Relaxed structures: LaSn2

In LaSn2, every Sn atom was replaced by Al or Bi. Each began in the structure of LaSn2, and the atoms and the lattice relaxed within its symmetry.

LaAl2 (Cmmm), unstable to distortion according to a learned potential, relaxed in PBEsol (VASP):
{"group": "Cmmm", "cell": {"a": 4.465, "b": 14.237, "c": 4.275}, "sites": [["Al", "2b", 0, 0.5, 0], ["Al", "2d", 0, 0, 0.5], ["Al", "4j", 0, 0.3696, 0.5], ["La", "4i", 0, 0.1621, 0]]}

LaBi2 (Cmmm), held on the lattice of LaSn2, relaxed in PBEsol (VASP):
{"group": "Cmmm", "cell": {"a": 4.541, "b": 15.595, "c": 4.707}, "sites": [["Bi", "2b", 0, 0.5, 0], ["Bi", "2d", 0, 0, 0.5], ["Bi", "4j", 0, 0.3218, 0.5], ["La", "4i", 0, 0.1472, 0]]}
